Crystal record: W6Ru7 (R-3m)

This crystal was built from W6Fe7 (R-3m) by replacing Fe by Ru.

We optimised the atoms and lattice with plane-wave PBEsol, keeping the symmetry. We then ran the hybrid HSE06 and the hybrid HSEsol on the result. For comparison we relaxed it with the machine-learned potential PET-OMat-S.

Computing times, on virtual CPUs of a shared AMD EPYC server
Method | k-points | One run
PBEsol | 8×8×8 | 67 s on 1 CPU
r2SCAN | 8×8×8 | 64 s on 1 CPU
HSE06 | 8×8×8 | 54 s on 16 CPUs
HSEsol | 8×8×8 | 52 s on 16 CPUs
PET-OMat-S | n/a | under 1 s on 1 CPU
PBEsol+DMFT (w2dynamics) | 8×8×8 | not given
One run is the wall time to compute the 13-atom cell from scratch, at fixed geometry with those k-points, plus any analysis of its bands, orbitals and charges, which differs between methods. DMFT's k-points and times are for primitive cells, which can have fewer atoms, and one run covers its bands and all the iterations of its loop.

A machine-learned potential finds that this structure, once disturbed, distorts and gains at least 6 meV per atom. HSE06 tends to make a metal's bands too wide and its moments too large, so a GGA is often nearer to measurement. HSEsol tends to make a metal's bands too wide and its moments too large, so a GGA is often nearer to measurement. HSEsol is HSE06's screened hybrid on PBEsol in place of PBE. The density of states is a broadened average over interpolated bands, and can be 20% or more from the value at the Fermi level itself.

Formation energy (eV/atom): PBEsol gives 0.169, PET-OMat-S gives 0.172
Volume per atom (Å³): PBEsol gives 14.70, PET-OMat-S gives 15.14
Bulk modulus (GPa): PBEsol gives 328, PET-OMat-S gives 282
Density of states within 0.4 eV of E_F (states/eV per atom): PBEsol gives 1.00, HSE06 gives 0.77, HSEsol gives 0.77
Shear modulus (GPa): PBEsol gives 43, PET-OMat-S gives 59
Debye temperature from elasticity (K): PBEsol gives 229, PET-OMat-S gives 268
Highest phonon at Γ (cm⁻¹): PBEsol gives 329, PET-OMat-S gives 315

It has no band gap in PBEsol, and the states at the Fermi level are mainly Ru d and W d. It has none in HSE06 or HSEsol either. Dynamical mean-field theory (PBEsol+DMFT in w2dynamics; U = 4.7 eV and J = 0.62 eV on Ru d) describes the paramagnet at 600 K. Such results depend on U and J. The paramagnet is a Fermi liquid. It has a mass enhancement of 1.1 and no large unscreened d moment.

At 0 K, PBEsol finds it unstable, with imaginary vibration at the zone centre (down to 79i cm⁻¹). In PBEsol it is unstable against its elements.

{"space_group": "R-3m (No. 166, hexagonal axes)", "abc_angstrom": [5.006, 5.006, 26.413], "angles": [90, 90, 120], "sites": [["Ru", "3a", 0, 0, 0], ["Ru", "18h", 0.3405, 0.1703, 0.0781], ["W", "6c", 0, 0, 0.1638], ["W", "6c", 0, 0, 0.3501], ["W", "6c", 0, 0, 0.4526]]}